Relaxed structures from a DFT study of Er on Sn's site in SnO (P4/nmm)

They can include metastable forms and reference structures, such as a clean host or a free molecule. Learned potentials proposed many of the starting structures, and made any amorphous part.

A periodic cell (ErO24Sn23, charge +1), relaxed in r2SCAN+rVV10:
48
Lattice="7.5891 -3.7946 4.7668 3.7946 7.5891 -4.7668 -3.7946 7.5891 4.7668" pbc="T T T"
Sn 2.864 2.843 -1.169
Sn 2.91 6.723 -1.098
Sn 6.573 6.714 -1.092
Sn 2.891 10.372 -1.088
O 2.881 4.79 -0.077
O 6.607 4.791 -0.055
O 0.987 6.674 -0.075
O 0.957 10.402 -0.058
O 2.867 0.94 0.02
O 4.746 2.838 -0.012
O 0.979 2.871 0.029
O 8.524 2.868 0.01
O 10.423 4.768 0.029
O 0.948 14.211 0.029
O 4.738 6.671 0.125
O 2.863 8.547 0.129
O 6.624 8.542 0.133
O 4.738 10.422 0.114
Er 0.958 0.951 1.042
Sn 4.782 0.945 1.142
Sn 0.982 4.796 1.105
Sn 8.498 4.775 1.125
Sn 0.953 12.291 1.121
Sn 4.737 4.723 1.15
Sn 0.906 8.532 1.155
Sn 4.741 8.548 1.31
Sn 6.651 -0.927 3.599
Sn 6.638 2.847 3.555
Sn -0.935 6.635 3.602
Sn 2.852 6.64 3.591
Sn 6.609 6.619 3.599
Sn 2.844 10.433 3.597
Sn 6.623 10.429 3.63
Sn 2.778 2.772 3.665
O 4.709 -0.906 4.701
O 6.675 0.971 4.745
O 4.704 2.807 4.693
O -0.93 4.701 4.722
O 2.821 4.692 4.696
O 6.61 4.716 4.744
O 0.961 6.641 4.746
O 4.723 6.624 4.785
O 2.869 8.539 4.758
O 6.636 8.517 4.755
Sn 4.782 0.957 5.914
Sn 4.719 4.709 5.885
Sn 0.958 4.767 5.915
Sn 4.745 8.537 5.913

A periodic cell (ErO24Sn23, charge -1), relaxed in r2SCAN+rVV10:
48
Lattice="7.5891 -3.7946 4.7668 3.7946 7.5891 -4.7668 -3.7946 7.5891 4.7668" pbc="T T T"
Sn 2.872 2.884 -1.17
Sn 2.918 6.704 -1.164
Sn 6.574 6.69 -1.182
Sn 2.931 10.383 -1.185
O 0.964 10.418 -0.061
O 8.542 2.85 0.007
O 0.974 2.893 -0.011
O 4.754 2.852 0.011
O 2.883 4.768 0.002
O 6.642 4.757 0.006
O 0.972 6.68 -0.042
O 6.661 8.526 0.048
O 0.963 14.171 -0.025
O 4.754 6.644 0.08
O 2.865 8.552 0.061
O 4.775 10.441 0.066
Er 0.975 0.941 0.982
Sn 4.756 0.947 1.143
Sn 0.967 4.787 1.123
Sn 8.538 4.773 1.128
Sn 0.945 8.55 1.142
Sn 0.983 12.291 1.132
Sn 4.753 4.735 1.197
Sn 4.769 8.543 1.218
Sn 6.636 -0.927 3.574
Sn 2.801 2.78 3.59
Sn 6.627 2.861 3.589
Sn -0.914 6.597 3.578
Sn 2.867 6.63 3.616
Sn 6.618 6.643 3.605
Sn 6.621 10.399 3.593
Sn 2.848 10.45 3.618
O 6.636 -2.845 4.739
O 4.746 -0.929 4.708
O 6.653 0.965 4.735
O 2.868 4.731 4.737
O -0.899 8.528 4.717
O 4.742 2.827 4.753
O -0.902 4.72 4.764
O 6.629 4.748 4.756
O 0.976 6.63 4.757
O 4.74 6.648 4.8
O 2.859 8.548 4.768
O 6.625 8.527 4.784
Sn 4.773 0.929 5.923
Sn 4.725 4.716 5.915
Sn 0.972 4.757 5.945
Sn 4.752 8.557 5.949

A periodic cell (ErO24Sn23, atomic moments summing to 0.6 μB), relaxed in r2SCAN+rVV10:
48
Lattice="7.5891 -3.7946 4.7668 3.7946 7.5891 -4.7668 -3.7946 7.5891 4.7668" pbc="T T T"
Sn 2.854 2.868 -1.159
Sn 2.912 6.713 -1.144
Sn 6.56 6.707 -1.14
Sn 2.905 10.38 -1.147
O 0.976 6.679 -0.062
O 0.95 10.406 -0.061
O 4.745 2.846 -0.005
O 0.96 2.892 0.013
O 8.522 2.858 0.014
O 2.873 4.778 -0.033
O 6.613 4.774 -0.026
O 10.4 4.762 0
O 0.93 14.187 0.006
O 4.734 6.653 0.104
O 6.624 8.541 0.084
O 2.853 8.551 0.085
O 4.742 10.443 0.087
Er 0.943 0.95 1.031
Sn 4.76 0.948 1.134
Sn 0.964 4.796 1.115
Sn 8.503 4.775 1.125
Sn 0.923 8.538 1.147
Sn 0.951 12.288 1.123
Sn 4.735 4.732 1.176
Sn 4.741 8.552 1.246
Sn 6.628 -0.926 3.596
Sn 2.776 2.782 3.619
Sn 6.621 2.854 3.576
Sn -0.939 6.617 3.604
Sn 2.849 6.632 3.605
Sn 6.602 6.627 3.603
Sn 2.84 10.443 3.606
Sn 6.606 10.417 3.614
O 4.713 -0.909 4.709
O 6.652 0.974 4.744
O 4.709 2.819 4.719
O -0.932 4.716 4.75
O 2.831 4.715 4.722
O 6.613 4.728 4.753
O 0.96 6.637 4.751
O 4.721 6.63 4.79
O -0.927 8.53 4.761
O 2.855 8.543 4.758
O 6.614 8.518 4.765
Sn 4.757 0.949 5.912
Sn 4.711 4.714 5.893
Sn 0.953 4.761 5.932
Sn 4.734 8.543 5.929

A periodic cell (ErO50Sn49, charge +1), relaxed in r2SCAN+rVV10:
100
Lattice="0 -11.3837 4.7668 -7.5891 3.7946 9.5336 -11.3837 3.7946 -4.7668" pbc="T T T"
Sn -12.326 -0.942 -1.17
Sn -8.529 -0.947 -1.165
Sn -12.274 2.912 -1.074
Sn -8.59 2.924 -1.069
O -10.43 -4.732 0.045
O -12.327 -2.84 -0.005
O -8.536 -2.843 0.001
O -4.754 -2.834 0.036
O -10.428 -0.942 -0.019
O -6.66 -0.939 0.03
O -2.862 -0.94 0.007
O -12.303 0.998 -0.039
O -8.551 1 -0.044
O -4.767 0.97 -0.002
O -14.201 2.867 -0.044
O -10.43 2.873 0.138
Er -10.433 -6.64 1.088
Sn -10.432 -2.814 1.148
Sn -14.212 0.964 1.144
Sn -6.658 0.976 1.141
Sn -6.605 -6.641 1.163
Sn -6.652 -2.843 1.172
Sn -2.844 -2.838 1.164
Sn -10.428 0.928 1.168
Sn -2.885 0.957 1.159
Sn -14.27 4.737 1.174
Sn -4.737 -8.521 3.602
Sn -0.953 -8.535 3.63
Sn -4.723 -4.732 3.614
Sn -4.76 -0.951 3.612
Sn -12.334 -0.946 3.609
Sn -8.543 -0.945 3.605
Sn -16.116 2.831 3.629
Sn -12.333 2.85 3.644
Sn -8.541 2.857 3.637
Sn -12.274 -4.81 3.7
Sn -8.592 -4.801 3.699
O -6.67 -8.495 4.73
O -14.196 -4.777 4.729
O -6.664 -4.757 4.726
O -12.312 -2.892 4.73
O -8.564 -2.888 4.735
O -0.963 -10.432 4.824
O -2.845 -8.536 4.771
O -4.714 -6.622 4.769
O -2.817 -4.727 4.782
O -4.739 -2.841 4.785
O -14.207 -0.967 4.791
O -6.663 -0.964 4.779
O -10.438 -0.944 4.76
O -16.112 0.935 4.788
O -4.764 0.938 4.761
O -12.333 0.951 4.779
O -8.54 0.952 4.77
O -14.228 2.848 4.799
O -10.435 2.848 4.794
O -6.641 2.847 4.777
O -16.125 4.736 4.772
O -12.337 4.738 4.811
O -18.022 6.628 4.821
O -12.321 -6.647 4.918
O -8.548 -6.629 4.919
O -10.437 -4.767 4.909
Sn -6.599 -6.629 5.945
Sn -2.829 -6.634 5.925
Sn -14.214 -2.869 5.91
Sn -6.65 -2.855 5.911
Sn -10.437 -2.818 5.943
Sn -14.219 0.94 5.944
Sn -10.435 0.947 5.929
Sn -6.653 0.945 5.928
Sn -18.02 4.711 5.925
Sn -14.234 4.744 5.94
Sn -10.433 -6.64 6.099
Sn -4.752 -8.545 8.37
Sn -16.116 -4.75 8.408
Sn -12.322 -4.755 8.408
Sn -8.534 -4.756 8.409
Sn -4.726 -4.749 8.398
Sn -8.539 -0.954 8.394
Sn -16.11 -0.945 8.407
Sn -12.329 -0.936 8.401
Sn -12.349 2.846 8.396
Sn -8.547 2.84 8.412
O -4.725 -6.659 9.541
O -6.625 -4.752 9.544
O -14.222 -4.744 9.549
O -8.536 -2.854 9.547
O -12.32 -2.847 9.537
O -6.635 -0.963 9.539
O -8.536 0.947 9.548
O -8.534 -6.641 9.574
O -10.432 -4.752 9.563
O -16.108 -2.847 9.592
O -14.222 -0.948 9.554
O -10.435 -0.937 9.557
Sn -10.433 -6.642 10.724
Sn -6.626 -6.648 10.708
Sn -6.634 -2.856 10.698
Sn -10.429 -2.847 10.697

A periodic cell (ErO24Sn23, charge +1), relaxed in HSE06:
48
Lattice="7.5891 -3.7946 4.7668 3.7946 7.5891 -4.7668 -3.7946 7.5891 4.7668" pbc="T T T"
Sn 2.864 2.841 -1.155
Sn 2.912 6.719 -1.081
Sn 6.576 6.713 -1.072
Sn 2.894 10.377 -1.073
O 2.885 4.796 -0.083
O 6.607 4.798 -0.056
O 0.995 6.677 -0.083
O 0.961 10.401 -0.066
O 4.751 2.843 -0.019
O 0.986 2.897 0.023
O 8.52 2.869 0.011
O 10.401 4.773 0.028
O 0.948 14.186 0.025
O 4.739 6.672 0.126
O 2.866 8.55 0.12
O 6.619 8.541 0.133
O 4.741 10.422 0.117
Sn 4.783 0.944 1.12
Er 0.962 0.954 1.071
Sn 4.736 4.725 1.133
Sn 0.981 4.799 1.087
Sn 8.497 4.775 1.109
Sn 0.913 8.531 1.136
Sn 0.95 12.287 1.103
Sn 4.739 8.548 1.298
Sn 6.654 -0.928 3.618
Sn 6.633 2.848 3.568
Sn -0.936 6.635 3.618
Sn 2.853 6.635 3.605
Sn 6.605 6.618 3.613
Sn 2.847 10.433 3.609
Sn 2.781 2.776 3.688
Sn 6.622 10.432 3.652
O 4.706 -0.901 4.696
O 6.671 0.977 4.743
O 4.699 2.804 4.694
O -0.928 4.696 4.718
O 2.822 4.687 4.7
O 6.609 4.714 4.745
O 0.967 6.632 4.743
O 4.719 6.619 4.787
O -0.903 8.529 4.777
O 2.865 8.539 4.753
O 6.627 8.513 4.758
Sn 4.776 0.959 5.9
Sn 4.721 4.711 5.878
Sn 0.957 4.763 5.903
Sn 4.736 8.534 5.901

A periodic cell (ErO24Sn23, net moment 1 μB), relaxed in HSE06:
48
Lattice="7.5891 -3.7946 4.7668 3.7946 7.5891 -4.7668 -3.7946 7.5891 4.7668" pbc="T T T"
Sn 2.857 2.865 -1.149
Sn 2.905 6.711 -1.128
Sn 6.562 6.707 -1.128
Sn 2.903 10.383 -1.131
O 0.975 6.68 -0.059
O 0.949 10.408 -0.062
O 4.748 2.848 -0.006
O 0.963 2.907 0.007
O 8.519 2.855 0.017
O 2.875 4.778 -0.037
O 6.615 4.775 -0.031
O 10.383 4.763 -0.001
O 0.933 14.17 0.002
O 4.733 6.655 0.093
O 6.623 8.541 0.08
O 2.853 8.553 0.081
O 4.742 10.44 0.084
Er 0.947 0.949 1.033
Sn 4.764 0.948 1.119
Sn 0.966 4.798 1.099
Sn 8.495 4.777 1.113
Sn 0.923 8.541 1.13
Sn 0.953 12.285 1.108
Sn 4.737 4.735 1.153
Sn 4.741 8.549 1.235
Sn 6.626 -0.922 3.614
Sn 2.778 2.787 3.638
Sn 6.619 2.854 3.591
Sn -0.938 6.617 3.617
Sn 2.85 6.629 3.62
Sn 6.602 6.626 3.616
Sn 2.841 10.441 3.62
Sn 6.606 10.416 3.634
O 4.711 -0.905 4.713
O 6.648 0.979 4.747
O 4.708 2.821 4.723
O -0.929 4.714 4.749
O 2.832 4.715 4.726
O 6.608 4.728 4.752
O 0.962 6.632 4.752
O 4.72 6.627 4.791
O -0.907 8.53 4.757
O 2.855 8.541 4.76
O 6.611 8.514 4.765
Sn 4.755 0.952 5.902
Sn 4.71 4.714 5.885
Sn 0.952 4.759 5.917
Sn 4.735 8.54 5.915

A periodic cell (ErO24Sn23, charge -1), relaxed in HSE06:
48
Lattice="7.5891 -3.7946 4.7668 3.7946 7.5891 -4.7668 -3.7946 7.5891 4.7668" pbc="T T T"
Sn 2.877 2.892 -1.154
Sn 2.918 6.704 -1.151
Sn 6.573 6.696 -1.171
Sn 2.934 10.385 -1.174
O 0.961 10.417 -0.06
O 8.542 2.844 0.013
O 0.973 2.911 -0.02
O 4.761 2.856 0.011
O 10.404 4.744 -0.035
O 2.889 4.768 0.009
O 6.646 4.754 0.003
O 0.972 6.68 -0.038
O 6.66 8.53 0.042
O 0.96 14.151 -0.032
O 4.756 6.647 0.072
O 2.866 8.554 0.056
O 4.777 10.442 0.058
Er 0.968 0.942 0.975
Sn 4.76 0.949 1.123
Sn 0.971 4.789 1.11
Sn 8.529 4.772 1.116
Sn 0.949 8.55 1.126
Sn 0.984 12.286 1.117
Sn 4.759 4.741 1.18
Sn 4.771 8.546 1.2
Sn 6.629 -0.926 3.592
Sn 2.802 2.782 3.599
Sn 6.624 2.858 3.607
Sn -0.91 6.592 3.599
Sn 2.866 6.626 3.631
Sn 6.617 6.639 3.62
Sn 2.852 10.449 3.634
Sn 6.618 10.397 3.611
O 4.746 -0.923 4.718
O 6.65 0.968 4.74
O 2.868 4.734 4.741
O -0.882 8.53 4.712
O 4.742 2.83 4.757
O -0.898 4.722 4.775
O 6.628 4.746 4.757
O 0.979 6.627 4.763
O 4.738 6.642 4.797
O 2.859 8.546 4.767
O 6.621 8.52 4.783
Sn 4.769 0.933 5.912
Sn 4.721 4.717 5.902
Sn 0.975 4.751 5.933
Sn 4.751 8.55 5.932

A periodic cell (ErO24Sn23, charge +1), relaxed in DD-RSH-CAM:
48
Lattice="7.5891 -3.7946 4.7668 3.7946 7.5891 -4.7668 -3.7946 7.5891 4.7668" pbc="T T T"
Sn 2.868 2.845 -1.142
Sn 2.915 6.717 -1.075
Sn 6.579 6.717 -1.061
Sn 2.895 10.376 -1.064
O 2.888 4.8 -0.08
O 6.612 4.805 -0.057
O 1.003 6.674 -0.08
O 0.965 10.403 -0.064
O 2.885 0.94 0.017
O 4.752 2.845 -0.017
O 0.987 2.891 0.03
O 8.518 2.871 0.012
O 10.406 4.773 0.035
O 0.947 14.191 0.033
O 4.74 6.673 0.12
O 2.866 8.549 0.115
O 6.618 8.543 0.131
O 4.74 10.42 0.113
Sn 4.78 0.945 1.107
Er 0.961 0.953 1.068
Sn 4.74 4.729 1.115
Sn 0.982 4.795 1.075
Sn 8.5 4.776 1.099
Sn 0.916 8.531 1.119
Sn 0.95 12.291 1.091
Sn 4.739 8.547 1.277
Sn 6.649 -0.924 3.632
Sn 6.635 2.846 3.585
Sn -0.934 6.63 3.632
Sn 2.848 6.633 3.623
Sn 6.605 6.62 3.63
Sn 2.846 10.434 3.625
Sn 2.78 2.775 3.7
Sn 6.619 10.427 3.666
O 4.702 -0.898 4.698
O 6.673 0.977 4.745
O 4.695 2.803 4.693
O -0.929 4.689 4.719
O 2.818 4.681 4.7
O 6.611 4.714 4.746
O 0.964 6.63 4.745
O 4.716 6.619 4.785
O 2.86 8.538 4.753
O 6.626 8.513 4.761
Sn 4.775 0.96 5.88
Sn 4.721 4.712 5.854
Sn 0.955 4.76 5.883
Sn 4.734 8.535 5.882

A periodic cell (ErO24Sn23, net moment 1 μB), relaxed in DD-RSH-CAM:
48
Lattice="7.5891 -3.7946 4.7668 3.7946 7.5891 -4.7668 -3.7946 7.5891 4.7668" pbc="T T T"
Sn 2.86 2.867 -1.128
Sn 2.902 6.708 -1.111
Sn 6.567 6.706 -1.111
Sn 2.901 10.384 -1.114
O 0.976 6.679 -0.057
O 0.95 10.408 -0.059
O 0.963 2.917 0.003
O 4.751 2.851 -0.005
O 8.517 2.853 0.017
O 2.877 4.781 -0.033
O 6.616 4.776 -0.031
O 10.373 4.762 -0.002
O 0.932 14.161 -0.001
O 4.735 6.656 0.086
O 6.624 8.542 0.075
O 2.852 8.552 0.075
O 4.743 10.44 0.078
Er 0.947 0.95 1.023
Sn 4.765 0.948 1.1
Sn 4.739 4.739 1.135
Sn 0.964 4.798 1.082
Sn 8.493 4.775 1.096
Sn 0.924 8.54 1.114
Sn 0.953 12.285 1.092
Sn 4.741 8.549 1.211
Sn 6.622 -0.923 3.634
Sn 6.618 2.854 3.609
Sn -0.936 6.616 3.638
Sn 2.848 6.627 3.638
Sn 6.603 6.626 3.634
Sn 2.84 10.44 3.638
Sn 2.781 2.79 3.654
Sn 6.604 10.415 3.653
O 4.708 -0.903 4.718
O 6.645 0.981 4.748
O 4.707 2.823 4.724
O -0.928 4.711 4.75
O 2.831 4.713 4.728
O 6.61 4.729 4.752
O 0.964 6.629 4.754
O 4.719 6.627 4.786
O -0.898 8.531 4.756
O 2.854 8.539 4.759
O 6.609 8.512 4.766
Sn 4.753 0.956 5.885
Sn 4.711 4.717 5.867
Sn 0.953 4.755 5.9
Sn 4.733 8.536 5.896

A periodic cell (ErO24Sn23, charge -1), relaxed in DD-RSH-CAM:
48
Lattice="7.5891 -3.7946 4.7668 3.7946 7.5891 -4.7668 -3.7946 7.5891 4.7668" pbc="T T T"
Sn 6.579 6.697 -1.154
Sn 2.932 10.386 -1.157
Sn 2.879 2.891 -1.134
Sn 2.917 6.701 -1.134
O 0.962 10.417 -0.056
O 8.54 2.84 0.013
O 0.973 2.921 -0.024
O 4.764 2.858 0.011
O 10.394 4.743 -0.038
O 2.891 4.769 0.011
O 6.647 4.754 0.002
O 0.973 6.68 -0.036
O 6.662 8.532 0.039
O 0.959 14.143 -0.033
O 4.759 6.647 0.067
O 2.865 8.553 0.051
O 4.777 10.443 0.054
Er 0.967 0.942 0.963
Sn 4.762 0.949 1.106
Sn 0.97 4.789 1.092
Sn 8.528 4.771 1.098
Sn 0.949 8.549 1.109
Sn 0.984 12.287 1.1
Sn 4.762 4.744 1.159
Sn 4.772 8.547 1.177
Sn 6.626 -0.926 3.612
Sn 2.804 2.785 3.615
Sn 6.624 2.858 3.627
Sn -0.91 6.593 3.618
Sn 2.864 6.623 3.648
Sn 6.619 6.638 3.639
Sn 6.616 10.396 3.629
Sn 2.853 10.447 3.652
O 4.745 -0.92 4.725
O 6.646 0.97 4.742
O 2.867 4.734 4.744
O -0.873 8.53 4.714
O 4.742 2.833 4.758
O -0.897 4.721 4.775
O 6.628 4.747 4.756
O 0.981 6.625 4.764
O 4.737 6.641 4.791
O 2.857 8.544 4.767
O 6.619 8.518 4.784
Sn 4.767 0.938 5.896
Sn 0.974 4.749 5.915
Sn 4.722 4.719 5.884
Sn 4.75 8.546 5.913
